Computed properties of HfZrS2TeSe (P3m1)

HfZrS2TeSe was derived from HfSSe (P3m1; itself made from HfS2 by substitution) by making a 2 + 2 superlattice of Se and Te (0001) planes, then making a 2 + 2 superlattice of Hf and Zr (0001) planes.

PBE+D3(BJ): plane-wave DFT (GPAW), gave the structure

Computing times, on virtual CPUs of a shared server
Method | k-points | One run
PBE+D3(BJ) (GPAW) | 11×11×2 | 2.5 min on 8 CPUs
r2SCAN (VASP) | 11×11×2 | not given
One run is the wall time to compute the 12-atom cell from scratch, at fixed geometry with those k-points, plus any analysis of its bands, orbitals and charges, which differs between methods.

The density of states is a broadened average over interpolated bands, and can be 20% or more from the value at the Fermi level itself. The formation energy's elemental references include the S8 molecule.

The crystal is trigonal (P3m1). Its primitive cell in fractional coordinates:
a, b, c = 3.698, 3.698, 24.252 Å; α, β, γ = 90°, 90°, 120°
S 0.3333 0.6667 0.0556
S 0.3333 0.6667 0.3132
S 0.3333 0.6667 0.569
S 0.3333 0.6667 0.8119
Te 0 0 0.1761
Te 0 0 0.4339
Se 0 0 0.6878
Se 0 0 0.93
Zr 0.6667 0.3333 0.9974
Zr 0.6667 0.3333 0.2569
Hf 0.6667 0.3333 0.5136
Hf 0.6667 0.3333 0.7547

Method | Formation energy (eV/atom) | Volume per atom (Å³) | Density of states within 0.4 eV of E_F (states/eV per atom)
PBE+D3(BJ) | −1.394 | 23.94 | 0.18

It has no band gap in PBE+D3(BJ), and the states at the Fermi level are mainly Zr d and Hf d.